Lu4Pd3PtSi4 (C2)

This crystal was modelled from GdPtSi (I41md) by replacing Gd by Lu, then replacing 75% of the Pt by Pd in an ordered pattern.

The geometry is from r2SCAN (VASP, 500 eV cutoff) under symmetry constraints. Values from PBEsol (VASP) and the machine-learned potential PET-MAD-S 1.6 follow a separate relaxation.

Computing times, on virtual CPUs of a shared Intel Xeon server
Method | k-points | One run
r2SCAN (VASP) | 6×6×6 | 2.7 min on 16 CPUs
PBEsol (VASP) | 6×6×6 | 4.3 min on 8 CPUs
PET-MAD-S 1.6 | n/a | under 1 s on 1 CPU
One run is the wall time to compute the 12-atom cell from scratch, at fixed geometry with those k-points, plus any analysis of its bands, orbitals and charges, which differs between methods.

The density of states is a broadened average over interpolated bands, and can be 20% or more from the value at the Fermi level itself.

The crystal is monoclinic (C2). Its primitive cell in POSCAR format:
Lu4Pd3PtSi4
1.0
4.0214 4.0152 0
4.0211 -4.0148 0
-2.0107 -2.0076 -7.1456
Si Lu Pd Pt
4 4 3 1
Direct
0.92 0.5002 0.8397
0.4197 0.9998 0.8397
0.9194 0.25 0.3388
0.4202 0.75 0.3404
0.9997 0.9993 0.0001
0.5004 0.5007 0.0001
0.5012 0.25 0.5023
0.0005 0.75 0.501
0.5839 0.0002 0.17
0.0861 0.4998 0.17
0.0847 0.25 0.6694
0.585 0.75 0.6701

Property | Method and value
Formation energy (eV/atom) | r2SCAN gives −1.003, PBEsol gives −0.958, PET-MAD-S 1.6 gives −0.996
Volume per atom (Å³) | r2SCAN gives 19.23, PBEsol gives 18.83, PET-MAD-S 1.6 gives 18.95
Bulk modulus (GPa) | PET-MAD-S 1.6 gives 113
Density of states within 0.4 eV of E_F (states/eV per atom) | r2SCAN gives 0.52, PBEsol gives 0.58

It has no band gap in r2SCAN.

At 0 K, PET-MAD-S 1.6 finds no imaginary vibration at the zone centre.